Relaxed structures: Sr2CoO2Cl2

One point defect at a time was put into Sr2CoO2Cl2: Cl vacancy; H interstitial. The perfect cell has 35 atoms. Its lattice was held, and the atoms relaxed.

A neutral Cl vacancy in Sr2CoO2Cl2 (I4/mmm), 35-atom cell, spin-polarized, relaxed in r2SCAN (doubtful: the run may have ended in a false, metastable or unconverged electronic or spin state):
{"group": "I4", "cell": {"a": 9.031, "c": 15.253}, "sites": [["Cl", "2a", 0, 0, 0.5878], ["Cl", "8c", 0.0981, 0.2906, 0.0842], ["Cl", "8c", 0.1027, 0.3027, 0.7206], ["Co", "2a", 0, 0, 0.3902], ["Co", "8c", 0.1017, 0.3, 0.8982], ["O", "4b", 0, 0.5, 0.4038], ["O", "8c", 0.0976, 0.8043, 0.3963], ["O", "8c", 0.1001, 0.7988, 0.8991], ["Sr", "2a", 0, 0, 0.7911], ["Sr", "2a", 0, 0, 0.9998], ["Sr", "8c", 0.0991, 0.2999, 0.507], ["Sr", "8c", 0.1027, 0.3069, 0.2954]]}

A neutral Cl vacancy in Sr2CoO2Cl2 (I4/mmm), 35-atom cell, spin-polarized, relaxed in PBEsol:
{"group": "I4", "cell": {"a": 8.872, "c": 15.093}, "sites": [["Cl", "2a", 0, 0, 0.7909], ["Cl", "8c", 0.0981, 0.2919, 0.2872], ["Cl", "8c", 0.102, 0.3025, 0.9237], ["Co", "2a", 0, 0, 0.5889], ["Co", "8c", 0.1006, 0.3012, 0.0904], ["O", "4b", 0, 0.5, 0.1041], ["O", "8c", 0.0968, 0.8064, 0.5969], ["O", "8c", 0.1008, 0.7992, 0.0999], ["Sr", "2a", 0, 0, 0.2021], ["Sr", "2a", 0, 0, 0.9917], ["Sr", "8c", 0.0992, 0.2988, 0.7072], ["Sr", "8c", 0.101, 0.3017, 0.494]]}

A neutral H interstitial in Sr2CoO2Cl2 (I4/mmm), 35-atom cell, spin-polarized, relaxed in r2SCAN:
36
Lattice="4.039 -8.0779 0 -8.0779 -4.039 0 2.0195 6.0584 -7.6265" pbc="T T T"
O -2.052 -3.959 -7.6
O -4.064 -1.972 -7.622
O 3.966 -2.039 -7.619
O -1.998 -0.009 -7.624
H -5.322 0.567 -7.578
O -4.17 1.828 -7.623
Co 2.015 1.948 -7.62
Sr -0.041 -4.082 -6.002
Sr -4.069 -4.05 -5.992
Sr 3.977 -4.045 -5.984
Sr 0.009 -0.012 -6.013
Sr -3.899 -0.078 -5.869
Cl -2.038 -6.096 -4.88
Cl 1.988 -2.043 -4.873
Cl -2.023 2.006 -4.862
Cl 2.016 2.016 -4.89
Cl -1.988 -2.059 -4.837
Cl -4.026 -8.118 -2.775
Cl -0.019 -8.1 -2.751
Cl -4.056 -4.05 -2.762
Cl -0.009 -4.037 -2.738
Cl -0.026 -0.019 -2.708
Sr 2.134 -2.088 -1.733
Sr -2.017 -6.065 -1.63
Sr 1.967 -6.042 -1.631
Sr -6.086 -2.037 -1.627
Sr -2.092 -2.039 -1.641
Co 3.896 -7.894 -0.118
Co -4.043 -8.063 -0.01
O -2.032 -8.086 -0.01
Co -0.043 -8.113 -0.01
O -0.014 -6.089 -0.004
Co -4.067 -4.075 -0.003
O -2.015 -4.004 -0.002
O -4.127 -2.072 -0.003
O -0.059 -2.04 -0.008

A neutral H interstitial in Sr2CoO2Cl2 (I4/mmm), 35-atom cell, spin-polarized, relaxed in PBEsol:
36
Lattice="3.9678 -7.9356 0 -7.9356 -3.9678 0 1.9839 5.9517 -7.5463" pbc="T T T"
O -3.938 -1.958 -7.53
O 3.877 -2.004 -7.503
H -5.144 0.651 -7.473
O -4.107 1.79 -7.525
Co 2.007 1.938 -7.509
O -2.085 3.912 -7.538
O 1.981 3.971 -7.532
Sr 0.005 -0.02 -5.951
Sr -3.992 -3.985 -5.918
Sr -0.051 -4.009 -5.924
Sr 3.913 -3.98 -5.923
Sr -3.831 -0.112 -5.768
Cl 2.001 1.954 -4.869
Cl -1.988 -5.964 -4.81
Cl 1.93 -1.991 -4.834
Cl -2.002 1.943 -4.837
Cl -1.962 -2.037 -4.578
Cl -3.963 -7.984 -2.956
Cl -0.029 -7.948 -2.684
Cl -4.012 -3.994 -2.674
Cl 0.005 -3.975 -2.699
Cl -0.008 0 -2.649
Sr 2.086 -2.09 -1.731
Sr -1.987 -5.96 -1.639
Sr 1.93 -5.912 -1.647
Sr -5.989 -1.974 -1.633
Sr -2.044 -2.017 -1.598
Co 3.79 -7.726 -0.209
O -3.99 -9.787 -0.016
Co -0.057 -7.969 -0.038
Co -3.983 -7.912 -0.001
O -2.046 -7.94 -0.009
O -3.962 -6.02 -0.001
O -0.017 -5.982 -0.038
Co -4.011 -4.034 -0.042
O -1.974 -3.958 -0.002
